Crystal record: SrBiSbSnO6 (R3)

SrBiSbSnO6 was derived from SrBi2SnO6 (R3) by replacing 50% of the Bi by Sb in an ordered pattern.

The geometry is from PBEsol (our DFT code, 420 eV cutoff) under symmetry constraints. Single-point runs followed with the hybrid HSE06 (VASP). Values from the machine-learned potential MACE-MPA-0 follow a separate relaxation.

Computing times, on virtual CPUs of a shared AMD EPYC server
Method | k-points | One run
PBEsol (our DFT code) | 5×5×5 | 38 s on 1 CPU
r2SCAN (our DFT code) | 5×5×5 | 37 s on 1 CPU
TASK (VASP) | 5×5×5 | not given
B1WC (VASP) | 3×3×3 | not given
HSE06 (VASP) | 3×3×3 | not given
MACE-MPA-0 | n/a | under 1 s on 1 CPU
One run is the wall time to compute the 10-atom cell from scratch, at fixed geometry with those k-points, plus any analysis of its bands, orbitals and charges, which differs between methods.

A machine-learned potential finds that this structure, once disturbed, distorts and gains at least 57 meV per atom. Spin-orbit coupling is left out of the properties listed below, though the crystal holds Bi and Sb.

The crystal is trigonal (R3). Its primitive cell in POSCAR format:
SrBiSbSnO6
1.0
2.9718 1.7158 5.063
-2.9718 1.7158 5.063
0 -3.4316 5.063
O Sr Sn Sb Bi
6 1 1 1 1
Direct
0.6272 0.8102 0.1951
0.8102 0.1951 0.6272
0.1951 0.6272 0.8102
0.3868 0.1288 0.6466
0.1288 0.6466 0.3868
0.6466 0.3868 0.1288
0.0036 0.0036 0.0036
0.4843 0.4843 0.4843
0.7879 0.7879 0.7879
0.2814 0.2814 0.2814

Method | Band gap (eV) | Formation energy (eV/atom) | Volume per atom (Å³) | Mean static permittivity
PBEsol | 2.32 | −1.695 | 15.49 | 37.2
HSE06 | 3.34 | n/a | n/a | n/a
MACE-MPA-0 | n/a | −1.790 | 17.25 | n/a

In PBEsol the gap is nearly direct; the valence edge is mainly O p and Sb s. In VASP, PBEsol gives a mean static permittivity of 52.0. r2SCAN in our DFT code disagrees on the mean static permittivity, giving 11.1.

At 0 K, PBEsol finds it unstable against strain, though r2SCAN in our DFT code finds no imaginary vibration at the zone centre.